Computed properties of WMo2NbO8 (P2/m)

WMo2NbO8 was built from WTi2VO8 (P2/m; itself made from TiO2 by substitution) by replacing Ti by Mo, then replacing V by Nb.

Method
VASP relaxed the cell in r2SCAN, with PBE PAW potentials (O, Nb_sv, Mo_sv, W_sv), a 520 eV cutoff, Gaussian smearing of 0.1 eV. A copy was also relaxed with the machine-learned potential PET-MAD-S 1.6.

Computing times, on virtual CPUs of a shared Intel Xeon server
Method | k-points | One run
r2SCAN (VASP) | 6×11×3 | not given
PET-MAD-S 1.6 | n/a | under 1 s on 1 CPU
PBEsol+DMFT (w2dynamics) | 12×8×4 | 29 min on 8 CPUs
One run is the wall time to compute the 12-atom cell from scratch, at fixed geometry with those k-points, plus any analysis of its bands, orbitals and charges, which differs between methods. DMFT's k-points and times are for primitive cells, which can have fewer atoms, and one run covers its bands and all the iterations of its loop.

A machine-learned potential finds that this structure, once disturbed, distorts and gains at least 5 meV per atom. The density of states is a broadened average over interpolated bands, and can be 20% or more from the value at the Fermi level itself.

Properties
Property | Method and value
Formation energy (eV/atom) | r2SCAN gives −2.225
Volume per atom (Å³) | r2SCAN gives 11.22, PET-MAD-S 1.6 gives 11.18
Bulk modulus (GPa) | PET-MAD-S 1.6 gives 258
Density of states within 0.4 eV of E_F (states/eV per atom) | r2SCAN gives 0.43

It has no band gap in r2SCAN. Dynamical mean-field theory (PBEsol+DMFT in w2dynamics; U = 3.7 eV and J = 0.53 eV on Mo d; U = 3.1 eV and J = 0.48 eV on Nb d; a static U of 8 eV on O p) describes the paramagnet at 600 K. Such results depend on U and J, and some true Mott insulators stay metals. The paramagnet is a Fermi liquid. It has a mass enhancement of 1.4 and no large unscreened d moment.

Stability
At 0 K, PET-MAD-S 1.6 finds it unstable, with imaginary vibration in a supercell of 48 atoms (down to 434i cm⁻¹).

Structure
The crystal is monoclinic (P2/m). Its primitive cell in fractional coordinates:
a, b, c = 4.944, 2.753, 9.889 Å; α, β, γ = 90°, 90.03°, 90°
O 0.7126 0.5 0.3559
O 0.7835 0 0.106
O 0.2169 0 0.3892
O 0.2782 0.5 0.1394
O 0.7218 0.5 0.8606
O 0.7831 0 0.6108
O 0.2165 0 0.894
O 0.2874 0.5 0.6441
Mo 0.4986 0 0.2497
Mo 0.5014 0 0.7503
Nb 0 0.5 0.5
W 0 0.5 0